Mn3Co6Ga2Ge (P-3m1)

The starting structure is that of Co2MnGa (Fm-3m), with 1/3 of the Ga replaced by Ge in one ordered arrangement.

Method
VASP relaxed the cell in PBE, with PBE PAW potentials (Mn_pv, Co, Ga_d, Ge_d), a 500 eV cutoff, Gaussian smearing of 0.1 eV. A copy was also relaxed with the machine-learned potential MACE-MPA-0.

Computing times, on virtual CPUs of a shared server
Method | k-points | One run
PBE (VASP) | 10×10×4 | 4.4 min on 8 CPUs
MACE-MPA-0 | n/a | 1.6 s on 1 CPU
One run is the wall time to compute the 12-atom cell from scratch, at fixed geometry with those k-points, plus any analysis of its bands, orbitals and charges, which differs between methods.

The density of states is a broadened average over interpolated bands, and can be 20% or more from the value at the Fermi level itself. The formation energy's elemental references include antiferromagnetic fcc Mn. The spins were started parallel, and another order may lie lower.

Properties
Property | Method and value
Formation energy (eV/atom) | PBE gives −0.253, MACE-MPA-0 gives −0.261
Spin moment per atom (μB) | PBE gives 1.10
Volume per atom (Å³) | PBE gives 11.69, MACE-MPA-0 gives 11.82
Bulk modulus (GPa) | MACE-MPA-0 gives 177
Density of states within 0.4 eV of E_F (states/eV per atom) | PBE gives 0.53

It has no band gap in PBE, and the states at the Fermi level are mainly Co d and Mn d. In GPAW, PBE converged to another spin state.

Stability
At 0 K, MACE-MPA-0 finds no imaginary vibration in a supercell of 48 atoms.

Structure
The crystal is trigonal (P-3m1). Its primitive cell in extended XYZ format, in Å:
12
Lattice="2.0222 0 3.5026 2.0222 0 -3.5026 0 9.9061 0" pbc="T T T"
Mn 0 4.953 0
Mn 2.022 1.679 1.168
Mn 2.022 8.227 -1.168
Co 2.022 5.776 -1.168
Co 2.022 4.13 1.168
Co 0 2.45 0
Co 2.022 0.799 -1.168
Co 2.022 9.107 1.168
Co 0 7.456 0
Ga 2.022 6.607 1.168
Ga 2.022 3.3 -1.168
Ge 0 0 0